Crystal record: Zr2Al3Ge (Pmm2)

This crystal was modelled from Zr2Zn3Ga (Pmm2) by replacing Ga by Ge, then replacing Zn by Al.

How was it computed?
We optimised the atoms and lattice with plane-wave r2SCAN, keeping the symmetry. For comparison we relaxed it with PBEsol and the machine-learned potential MACE-MPA-0.

Computing times, on virtual CPUs of a shared Intel Xeon server
Method | k-points | One run
r2SCAN | 11×8×5 | 3.8 min on 1 CPU
PBEsol | 11×8×5 | 3.7 min on 1 CPU
HSE12s | 9×7×4 | 3.9 min on 2 CPUs
MACE-MPA-0 | n/a | under 1 s on 1 CPU
One run is the wall time to compute the 6-atom cell from scratch, at fixed geometry with those k-points, plus any analysis of its bands, orbitals and charges, which differs between methods.

A machine-learned potential finds that this structure, once disturbed, distorts and gains at least 99 meV per atom. The density of states is a broadened average over interpolated bands, and can be 20% or more from the value at the Fermi level itself.

Where are the atoms?
data_Zr2Al3Ge
_symmetry_space_group_name_H-M 'Pmm2'
_symmetry_Int_Tables_number 25
_cell_length_a 3.499
_cell_length_b 4.25
_cell_length_c 7.295
_cell_angle_alpha 90
_cell_angle_beta 90
_cell_angle_gamma 90
loop_
_atom_site_label
_atom_site_fract_x
_atom_site_fract_y
_atom_site_fract_z
Al1 0.5 0 0.3303
Al2 0.5 0 0.6656
Al3 0.5 0.5 0.833
Ge1 0.5 0.5 0.1663
Zr1 0 0 0.0034
Zr2 0 0.5 0.4928

What is known of its stability?
At 0 K, r2SCAN finds no imaginary vibration at the zone centre, though MACE-MPA-0 finds it unstable, with imaginary vibration in a supercell of 48 atoms (down to 105i cm⁻¹).

What does the calculation predict?
Property | Method and value
Formation energy (eV/atom) | r2SCAN gives −0.414, PBEsol gives −0.395, MACE-MPA-0 gives −0.396
Volume per atom (Å³) | r2SCAN gives 18.08, PBEsol gives 17.72, MACE-MPA-0 gives 17.79
Bulk modulus (GPa) | PBEsol gives 109, MACE-MPA-0 gives 116
Density of states at E_F (states/eV per atom) | r2SCAN gives 0.42, PBEsol gives 0.49
Shear modulus (GPa) | PBEsol gives 47, MACE-MPA-0 gives 51

It has no band gap in r2SCAN, and the states at the Fermi level are mainly Zr d. It has none in HSE12s either.